Crystal record: VCoP2S6 (C2)

This crystal was derived from VFeP2S6 (C2; itself made from VPS3 by substitution) by replacing Fe by Co.

We optimised the atoms and lattice with plane-wave rVV10 in the DFT code, keeping the symmetry.

Computing times, on virtual CPUs of a shared Intel Xeon (Granite Rapids) server
Method | k-points | One run
rVV10 | 6×6×4 | 2.1 min on 2 CPUs
r2SCAN+rVV10 | 6×6×4 | 6.7 min on 1 CPU
One run is the wall time to compute the 10-atom cell from scratch, at fixed geometry with those k-points, plus any analysis of its bands, orbitals and charges, which differs between methods.

The formation energy's elemental references include orthorhombic P and the S8 molecule. Bulk VCoP2S6 was computed with one antiparallel order, which can lower its symmetry. At its relaxed geometry under rVV10, the parallel order ends about 15 meV per magnetic atom higher, and no other order was tried. The geometry comes from the rVV10 functional, which tends to make lattice constants too large, by up to about 3%.

data_VCoP2S6
_symmetry_space_group_name_H-M 'C2'
_symmetry_Int_Tables_number 5
_cell_length_a 5.876
_cell_length_b 10.364
_cell_length_c 6.629
_cell_angle_alpha 90
_cell_angle_beta 106.95
_cell_angle_gamma 90
loop_
_atom_site_label
_atom_site_fract_x
_atom_site_fract_y
_atom_site_fract_z
P1 0.0558 0.9992 0.1735
S1 0.2369 0.4993 0.2436
S2 0.2472 0.3306 0.7498
S3 0.2511 0.1683 0.2483
V1 0 0.3263 0
Co1 0 0.679 0

V has 6 S at 2.48 to 2.54 Å; Co has 6 S at 2.45 to 2.59 Å.

Property | rVV10
Formation energy (eV/atom) | −0.477
Volume per atom (Å³) | 19.31

It has no band gap in rVV10. The hybrid r2SCANh in a DFT program has no result, as its electronic state failed the program's own checks.